Relaxed structures: Y2O3

Biaxial strain was applied to Y2O3 in the (010) plane. Positive strain is tensile. The atoms and the rest of the lattice relaxed, so that the only stress is the imposed one.

Y2O3 (C2/m), +1.5% biaxial strain in the (010) plane, relaxed in r2SCAN (VASP):
{"group": "C2/m", "cell": {"a": 14.161, "b": 3.45, "c": 8.744, "beta": 100.2}, "sites": [["O", "2a", 0, 0, 0], ["O", "4i", 0.0297, 0, 0.6568], ["O", "4i", 0.1271, 0.5, 0.2801], ["O", "4i", 0.1742, 0.5, 0.9684], ["O", "4i", 0.2077, 0.5, 0.6213], ["Y", "4i", 0.0322, 0.5, 0.8155], ["Y", "4i", 0.1348, 0, 0.487], ["Y", "4i", 0.1922, 0, 0.1384]]}

Y2O3 (C2/m), +1.5% biaxial strain in the (010) plane, relaxed in PBEsol (Quantum ESPRESSO):
{"group": "C2/m", "cell": {"a": 14.04, "b": 3.431, "c": 8.687, "beta": 100.16}, "sites": [["O", "2a", 0, 0, 0], ["O", "4i", 0.029, 0, 0.6564], ["O", "4i", 0.1275, 0.5, 0.2803], ["O", "4i", 0.1742, 0.5, 0.9687], ["O", "4i", 0.2075, 0.5, 0.6214], ["Y", "4i", 0.0321, 0.5, 0.8152], ["Y", "4i", 0.1347, 0, 0.4865], ["Y", "4i", 0.1921, 0, 0.1383]]}

Y2O3 (C2/m), +3% biaxial strain in the (010) plane, relaxed in r2SCAN (VASP):
{"group": "C2/m", "cell": {"a": 14.37, "b": 3.416, "c": 8.873, "beta": 100.2}, "sites": [["O", "2a", 0, 0, 0], ["O", "4i", 0.03, 0, 0.657], ["O", "4i", 0.1268, 0.5, 0.278], ["O", "4i", 0.1737, 0.5, 0.9675], ["O", "4i", 0.2082, 0.5, 0.6194], ["Y", "4i", 0.0315, 0.5, 0.8172], ["Y", "4i", 0.1344, 0, 0.4867], ["Y", "4i", 0.1937, 0, 0.1394]]}

Y2O3 (C2/m), +3% biaxial strain in the (010) plane, relaxed in PBEsol (Quantum ESPRESSO):
{"group": "C2/m", "cell": {"a": 14.248, "b": 3.396, "c": 8.816, "beta": 100.16}, "sites": [["O", "2a", 0, 0, 0], ["O", "4i", 0.0294, 0, 0.6565], ["O", "4i", 0.1272, 0.5, 0.2782], ["O", "4i", 0.1738, 0.5, 0.9677], ["O", "4i", 0.2082, 0.5, 0.6194], ["Y", "4i", 0.0314, 0.5, 0.8169], ["Y", "4i", 0.1343, 0, 0.4862], ["Y", "4i", 0.1936, 0, 0.1393]]}

Y2O3 (C2/m), +4.5% biaxial strain in the (010) plane, relaxed in r2SCAN (VASP):
{"group": "C2/m", "cell": {"a": 14.579, "b": 3.387, "c": 9.002, "beta": 100.2}, "sites": [["O", "2a", 0, 0, 0], ["O", "4i", 0.0302, 0, 0.6574], ["O", "4i", 0.1267, 0.5, 0.276], ["O", "4i", 0.1734, 0.5, 0.9669], ["O", "4i", 0.2083, 0.5, 0.6176], ["Y", "4i", 0.0308, 0.5, 0.8186], ["Y", "4i", 0.1342, 0, 0.4868], ["Y", "4i", 0.1949, 0, 0.14]]}

Y2O3 (C2/m), +4.5% biaxial strain in the (010) plane, relaxed in PBEsol (Quantum ESPRESSO):
{"group": "C2/m", "cell": {"a": 14.455, "b": 3.367, "c": 8.944, "beta": 100.16}, "sites": [["O", "2a", 0, 0, 0], ["O", "4i", 0.0296, 0, 0.6569], ["O", "4i", 0.1271, 0.5, 0.2761], ["O", "4i", 0.1735, 0.5, 0.967], ["O", "4i", 0.2083, 0.5, 0.6175], ["Y", "4i", 0.0307, 0.5, 0.8183], ["Y", "4i", 0.1341, 0, 0.4861], ["Y", "4i", 0.1948, 0, 0.1399]]}

Y2O3 (C2/m), +4.5% biaxial strain in the (010) plane, other dimensions held, relaxed in r2SCAN (VASP):
{"group": "C2/m", "cell": {"a": 14.579, "b": 3.49, "c": 9.002, "beta": 100.2}, "sites": [["O", "2a", 0, 0, 0], ["O", "4i", 0.0315, 0, 0.6593], ["O", "4i", 0.1263, 0.5, 0.2754], ["O", "4i", 0.1739, 0.5, 0.9675], ["O", "4i", 0.2093, 0.5, 0.6161], ["Y", "4i", 0.0305, 0.5, 0.8165], ["Y", "4i", 0.1361, 0, 0.4886], ["Y", "4i", 0.193, 0, 0.1371]]}

Y2O3 (C2/m), +4.5% biaxial strain in the (010) plane, other dimensions held, relaxed in PBEsol (Quantum ESPRESSO):
{"group": "C2/m", "cell": {"a": 14.455, "b": 3.471, "c": 8.944, "beta": 100.16}, "sites": [["O", "2a", 0, 0, 0], ["O", "4i", 0.0306, 0, 0.6588], ["O", "4i", 0.1268, 0.5, 0.2753], ["O", "4i", 0.174, 0.5, 0.9675], ["O", "4i", 0.2092, 0.5, 0.6159], ["Y", "4i", 0.0303, 0.5, 0.8162], ["Y", "4i", 0.136, 0, 0.4879], ["Y", "4i", 0.193, 0, 0.1369]]}
